Relaxed structures: Ni8GeSi3

In Ni8GeSi3, every Ni atom was replaced by Co, Pd or Pt. Each began in the structure of Ni8GeSi3, and the atoms and the lattice relaxed within its symmetry.

Pt8GeSi3 (Pm), held on the lattice of Ni8GeSi3, relaxed in PBEsol:
{"group": "Pm", "cell": {"a": 4.954, "b": 3.721, "c": 7.049, "beta": 90.25}, "sites": [["Ge", "1a", 0.2062, 0, 0.1124], ["Pt", "1a", 0.0364, 0, 0.8016], ["Pt", "1a", 0.1556, 0, 0.4385], ["Pt", "1a", 0.5369, 0, 0.6945], ["Pt", "1a", 0.6666, 0, 0.0639], ["Pt", "1b", 0.3465, 0.5, 0.929], ["Pt", "1b", 0.46, 0.5, 0.3064], ["Pt", "1b", 0.8369, 0.5, 0.5674], ["Pt", "1b", 0.9564, 0.5, 0.199], ["Si", "1a", 0.7002, 0, 0.3878], ["Si", "1b", 0.2954, 0.5, 0.6101], ["Si", "1b", 0.8029, 0.5, 0.8895]]}
